Relaxed structures: Cu6SnSi

A uniaxial stress strained Cu6SnSi along [010]. Positive strain is tensile. Indices refer to the conventional cell of the ordered crystal (Pmm2). The atoms and the rest of the lattice relaxed, so that the only stress is the imposed one.

Cu6SnSi (Pmm2), -1.2% uniaxial strain along [010], relaxed in PBEsol (VASP):
{"group": "Pmm2", "cell": {"a": 4.149, "b": 5.406, "c": 4.532}, "sites": [["Cu", "1b", 0, 0.5, 0.3444], ["Cu", "1c", 0.5, 0, 0.6954], ["Cu", "2g", 0, 0.2694, 0.8295], ["Cu", "2h", 0.5, 0.2707, 0.1574], ["Si", "1d", 0.5, 0.5, 0.6662], ["Sn", "1a", 0, 0, 0.3203]]}

Cu6SnSi (Pmm2), +1.2% uniaxial strain along [010], relaxed in PBEsol (VASP):
{"group": "Pmm2", "cell": {"a": 4.122, "b": 5.538, "c": 4.484}, "sites": [["Cu", "1b", 0, 0.5, 0.3425], ["Cu", "1c", 0.5, 0, 0.7], ["Cu", "2g", 0, 0.2723, 0.827], ["Cu", "2h", 0.5, 0.2744, 0.1601], ["Si", "1d", 0.5, 0.5, 0.6677], ["Sn", "1a", 0, 0, 0.3157]]}

Cu6SnSi (Pmm2), +2.4% uniaxial strain along [010], relaxed in PBEsol (VASP):
{"group": "Pmm2", "cell": {"a": 4.107, "b": 5.603, "c": 4.462}, "sites": [["Cu", "1b", 0, 0.5, 0.3416], ["Cu", "1c", 0.5, 0, 0.7024], ["Cu", "2g", 0, 0.2738, 0.8258], ["Cu", "2h", 0.5, 0.2762, 0.1614], ["Si", "1d", 0.5, 0.5, 0.6684], ["Sn", "1a", 0, 0, 0.3133]]}

Cu6SnSi (Pmm2), +2.4% uniaxial strain along [010], other dimensions held, relaxed in PBEsol (VASP):
{"group": "Pmm2", "cell": {"a": 4.136, "b": 5.603, "c": 4.506}, "sites": [["Cu", "1b", 0, 0.5, 0.3431], ["Cu", "1c", 0.5, 0, 0.7019], ["Cu", "2g", 0, 0.2737, 0.8269], ["Cu", "2h", 0.5, 0.2761, 0.1596], ["Si", "1d", 0.5, 0.5, 0.6675], ["Sn", "1a", 0, 0, 0.3144]]}
